Relaxed structures: Ga4P3As

In Ga4P3As, one P atom in 12 (site 5 of 6) was replaced by Si or S. All runs used one cell of 32 atoms, in which the atoms and the lattice relaxed.

Ga4P3As (Pm), relaxed in r2SCAN:
{"group": "Pm", "cell": {"a": 6.745, "b": 3.893, "c": 12.902, "beta": 100.04}, "sites": [["As", "1a", 0.5638, 0, 0.6893], ["As", "1b", 0.3102, 0.5, 0.4353], ["Ga", "1a", 0.244, 0, 0.752], ["Ga", "1a", 0.5067, 0, 0.4981], ["Ga", "1a", 0.75, 0, 0.249], ["Ga", "1a", 0.9997, 0, 0.0005], ["Ga", "1b", 0.2479, 0.5, 0.244], ["Ga", "1b", 0.5002, 0.5, 0.9994], ["Ga", "1b", 0.758, 0.5, 0.7548], ["Ga", "1b", 0.9938, 0.5, 0.502], ["P", "1a", 0.0608, 0, 0.1857], ["P", "1a", 0.3116, 0, 0.9386], ["P", "1a", 0.8139, 0, 0.4364], ["P", "1b", 0.0617, 0.5, 0.6889], ["P", "1b", 0.5633, 0.5, 0.1862], ["P", "1b", 0.8144, 0.5, 0.9398]]}

Ga4P3As (Pm), relaxed in PBEsol:
{"group": "Pm", "cell": {"a": 6.731, "b": 3.885, "c": 12.871, "beta": 100.04}, "sites": [["As", "1a", 0.5638, 0, 0.6893], ["As", "1b", 0.3099, 0.5, 0.4352], ["Ga", "1a", 0.2438, 0, 0.7521], ["Ga", "1a", 0.5069, 0, 0.498], ["Ga", "1a", 0.75, 0, 0.2489], ["Ga", "1a", 0.9996, 0, 0.0005], ["Ga", "1b", 0.2479, 0.5, 0.2438], ["Ga", "1b", 0.5002, 0.5, 0.9993], ["Ga", "1b", 0.7583, 0.5, 0.755], ["Ga", "1b", 0.9935, 0.5, 0.5021], ["P", "1a", 0.0608, 0, 0.1857], ["P", "1a", 0.3116, 0, 0.9387], ["P", "1a", 0.8141, 0, 0.4363], ["P", "1b", 0.0617, 0.5, 0.6889], ["P", "1b", 0.5634, 0.5, 0.1862], ["P", "1b", 0.8145, 0.5, 0.94]]}

Si substituting for P (site 5 of 6) in Ga4P3As (Pm), 1 in 12, relaxed in r2SCAN:
32
Lattice="-6.7312 3.9033 0.0028 -6.7312 -3.9033 0.0028 4.4821 0 12.7597" pbc="T T T"
Ga -3.374 -1.951 0.01
Ga -6.734 0 0.031
Ga 0.001 0 0.003
Ga -3.374 1.951 0.01
P -3.347 -1.964 2.386
P -6.751 0 2.382
P -0.005 0 2.364
P -3.347 1.964 2.386
Ga -5.608 -1.951 3.115
Ga -5.608 1.951 3.115
Ga -8.979 0 3.208
Ga -2.246 0 3.176
As -5.621 -1.952 5.553
P -8.964 0 5.57
P -2.231 0 5.564
As -5.621 1.952 5.553
Ga -1.177 -1.956 6.401
Ga -11.169 0 6.361
Ga -4.441 0 6.361
Ga -1.177 1.956 6.401
P -1.134 -1.957 8.766
As -4.484 0 8.797
As 2.243 0 8.778
P -1.134 1.957 8.766
Ga -3.324 -1.955 9.641
Ga -6.786 0 9.606
Ga -0.068 0 9.596
Ga -3.324 1.955 9.641
P -3.363 -1.947 11.996
P -6.731 0 11.983
Si -0.002 0 11.956
P -3.363 1.947 11.996

Si substituting for P (site 5 of 6) in Ga4P3As (Pm), 1 in 12, relaxed in PBEsol:
32
Lattice="-6.7206 3.8904 0.0014 -6.7206 -3.8904 0.0014 4.4777 0 12.7321" pbc="T T T"
Ga -3.365 -1.943 0.007
Ga -6.72 0 0.027
Ga 0.001 0 0.001
Ga -3.365 1.943 0.007
P -3.34 -1.958 2.378
P -6.742 0 2.374
P -0.005 0 2.357
P -3.34 1.958 2.378
Ga -5.597 -1.943 3.101
Ga -5.597 1.943 3.101
Ga -8.962 0 3.198
Ga -2.241 0 3.166
As -5.614 -1.946 5.537
P -2.226 0 5.548
As -5.614 1.946 5.537
P -8.947 0 5.553
Ga -11.146 0 6.345
Ga -4.429 0 6.346
Ga -1.175 -1.95 6.389
Ga -1.175 1.95 6.389
P -1.132 -1.95 8.747
P -1.132 1.95 8.747
As -4.477 0 8.778
As 2.237 0 8.76
Ga -3.315 -1.95 9.625
Ga -6.776 0 9.588
Ga -0.069 0 9.577
Ga -3.315 1.95 9.625
Si -0.003 0 11.933
P -3.356 -1.939 11.973
P -6.718 0 11.957
P -3.356 1.939 11.973

S substituting for P (site 5 of 6) in Ga4P3As (Pm), 1 in 12, relaxed in r2SCAN:
32
Lattice="-6.7483 3.9247 0.0015 -6.7483 -3.9247 0.0015 4.4961 0 12.6953" pbc="T T T"
Ga -10.093 -1.875 0.021
Ga -6.838 0 0.034
Ga -0.01 0 0.011
Ga -10.093 1.875 0.021
P -3.364 -1.961 2.373
P -6.738 0 2.368
P -0.003 0 2.359
P -3.364 1.961 2.373
Ga -5.624 -1.968 3.094
Ga -5.624 1.968 3.094
Ga -8.996 0 3.164
Ga -2.247 0 3.16
As -5.632 -1.964 5.529
P -2.235 0 5.542
As -5.632 1.964 5.529
P -8.978 0 5.555
Ga -11.2 0 6.32
Ga -4.452 0 6.307
Ga -1.174 -1.957 6.371
Ga -1.174 1.957 6.371
As -4.494 0 8.746
P -1.139 -1.968 8.757
As 2.264 0 8.762
P -1.139 1.968 8.757
Ga -6.796 0 9.539
Ga -0.054 0 9.478
Ga -3.338 -1.957 9.578
Ga -3.338 1.957 9.578
P -3.362 -1.969 11.928
P -6.776 0 11.907
S -0.002 0 11.921
P -3.362 1.969 11.928

S substituting for P (site 5 of 6) in Ga4P3As (Pm), 1 in 12, relaxed in PBEsol:
32
Lattice="-6.7461 3.9089 -0.0091 -6.7461 -3.9089 -0.0091 4.5146 0 12.7006" pbc="T T T"
Ga -10.088 -1.876 0.009
Ga -6.832 0 0.022
Ga -0.007 0 0.022
Ga -10.088 1.876 0.009
P -3.361 -1.95 2.371
P -6.735 0 2.357
P 0 0 2.364
P -3.361 1.95 2.371
Ga -5.618 -1.959 3.088
Ga -8.99 0 3.147
Ga -5.618 1.959 3.088
Ga -2.24 0 3.16
As -5.622 -1.955 5.519
P -8.963 0 5.534
P -2.225 0 5.536
As -5.622 1.955 5.519
Ga -11.184 0 6.297
Ga -4.437 0 6.298
Ga -1.165 -1.949 6.369
Ga -1.165 1.949 6.369
As -4.478 0 8.734
P -1.126 -1.963 8.752
As 2.276 0 8.76
P -1.126 1.963 8.752
Ga -6.777 0 9.526
Ga -0.042 0 9.477
Ga -3.321 -1.949 9.571
Ga -3.321 1.949 9.571
P -3.34 -1.967 11.917
P -6.759 0 11.892
S 0.011 0 11.92
P -3.34 1.967 11.917
